Relaxed structures: KSnO3

In KSnO3, every K atom was replaced by Li or Na. Each began in the structure of KSnO3, and the atoms and the lattice relaxed within its symmetry.

KSnO3 (P4mm), relaxed in PBEsol (VASP):
{"group": "P4mm", "cell": {"a": 3.756, "c": 5.871}, "sites": [["K", "1b", 0.5, 0.5, 0.9851], ["O", "1a", 0, 0, 0.163], ["O", "2c", 0, 0.5, 0.6277], ["Sn", "1a", 0, 0, 0.4939]]}
